Computed properties of RuCoNi (C2/m)

The starting structure is that of Ru (P6_3/mmc), with 1/3 of the Ru replaced by Co and 1/3 of the Ru replaced by Ni in one ordered arrangement.

How was it computed?
We optimised the atoms and lattice with plane-wave r2SCAN in VASP, keeping the symmetry. For comparison we relaxed it with PBEsol (VASP).

Computing times, on virtual CPUs of a shared Intel Xeon server
Method | k-points | One run
r2SCAN (VASP) | 16×16×7 | 17 min on 16 CPUs
PBEsol (VASP) | 16×16×7 | 3.8 min on 16 CPUs
One run is the wall time to compute the 6-atom cell from scratch, at fixed geometry with those k-points, plus any analysis of its bands, orbitals and charges, which differs between methods.

r2SCAN tends to overstate a metal's moments. Bulk RuCoNi was computed with parallel spins. At its relaxed geometry under PBEsol, one antiparallel start ends about 45 meV per magnetic atom higher, and no other order was tried. That test may not hold for r2SCAN, which finds much larger moments.

What does the calculation predict?
Property | r2SCAN | PBEsol
Formation energy (eV/atom) | 0.136 | 0.124
Spin moment per atom (μB) | 0.99 | 0.57
Volume per atom (Å³) | 11.80 | 11.45

It has no band gap in r2SCAN, and the states at the Fermi level are mainly Ru d, Ni d and Co d. In Quantum ESPRESSO, PBEsol gives a spin moment per atom of 0.66 μB (while in VASP it gives 0.57 μB).

What is known of its stability?
At 0 K, the machine-learned potential MACE-MPA-0 finds no imaginary vibration in a supercell of 48 atoms. In r2SCAN it is unstable against its elements.

Where are the atoms?
The crystal is monoclinic (C2/m). Its primitive cell in JSON:
{"lattice_angstrom": [[-1.3139, 4.6531, 0.0249], [1.3139, 4.6531, 0.0249], [0.0, -1.5833, -5.7997]], "species": ["Co", "Co", "Ni", "Ni", "Ru", "Ru"], "fractional": [[0.191, 0.191, 0.6231], [0.809, 0.809, 0.3769], [0.4765, 0.4765, 0.6881], [0.5235, 0.5235, 0.3119], [0.8576, 0.8576, 0.9591], [0.1424, 0.1424, 0.0409]]}